Relaxed structures: InGa5As6

Films of InGa5As6 with (010) faces were cut to different thicknesses. Each has the bulk's composition, and bare surfaces. Indices refer to the conventional cell of the ordered crystal (Cm). On the cubic axes of the simpler crystal in which Ga and In aren't told apart, (010) is of the type {110}. The in-plane lattice was held at the bulk's, and all atoms relaxed.

The (010) surface of InGa5As6 (Cm), 6.2 Å film, relaxed in PBE (GPAW):
12
Lattice="7.1493 0 0 -2.3807 6.7396 0 0 0 17.332" pbc="T T F"
As 1.145 4.246 6.239
As 5.982 0.825 6.411
Ga -0.999 3.248 6.977
Ga 1.373 6.6 6.977
Ga 6.934 0.152 8.666
As 2.211 0.864 8.666
In 2.158 3.53 8.666
As 4.69 4.368 8.666
Ga -0.999 3.248 10.355
Ga 1.373 6.6 10.355
As 5.982 0.825 10.921
As 1.145 4.246 11.093

The (010) surface of InGa5As6 (Cm), 12.4 Å film, relaxed in PBE (GPAW):
24
Lattice="7.1493 0 0 -2.3807 6.7396 0 0 0 23.5245" pbc="T T F"
As 1.18 4.219 6.188
As 6.02 0.798 6.429
Ga 1.445 6.526 7.048
Ga -0.905 3.202 7.061
In 2.293 3.438 8.51
Ga 7.056 0.063 8.599
As 2.295 0.802 8.696
As 4.782 4.305 8.719
As 5.88 0.892 10.691
Ga 3.501 0.057 10.778
Ga 5.887 3.418 10.808
As 1.089 4.294 10.757
Ga 7.078 0.048 12.716
Ga 2.31 3.427 12.747
As 2.28 0.924 12.767
As 4.689 4.262 12.834
As 5.972 0.935 14.805
As 1.105 4.172 14.829
Ga 5.866 3.433 14.925
In 3.483 0.068 15.014
Ga 2.636 3.156 16.476
Ga -2.095 6.572 16.464
As 4.829 4.168 17.095
As 2.371 0.849 17.336

The (010) surface of InGa5As6 (Cm), 18.6 Å film, relaxed in PBE (GPAW):
36
Lattice="7.1493 0 0 -2.3807 6.7396 0 0 0 29.7171" pbc="T T F"
As 1.207 4.194 6.194
As 6.05 0.779 6.44
Ga 1.472 6.506 7.036
Ga -0.881 3.184 7.066
In 2.313 3.423 8.525
Ga 7.078 0.048 8.618
As 2.318 0.786 8.672
As 4.804 4.288 8.725
Ga 3.529 0.038 10.739
As 5.907 0.873 10.716
Ga 5.912 3.4 10.808
As 1.114 4.277 10.776
As 2.289 0.919 12.699
Ga 7.101 0.037 12.762
Ga 2.328 3.411 12.779
As 4.701 4.252 12.826
In 3.533 0.036 14.859
As 6.022 0.902 14.859
Ga 5.916 3.396 14.859
As 1.146 4.143 14.859
Ga 2.328 3.411 16.938
As 4.701 4.252 16.891
Ga 7.101 0.037 16.955
As 2.289 0.919 17.018
Ga 5.912 3.4 18.909
As 1.114 4.277 18.941
Ga 3.529 0.038 18.978
As 5.907 0.873 19.001
As 2.318 0.786 21.046
As 4.804 4.288 20.992
Ga 7.078 0.048 21.099
In 2.313 3.423 21.192
Ga -0.881 3.184 22.651
Ga 1.472 6.506 22.681
As 6.05 0.779 23.277
As 1.207 4.194 23.523
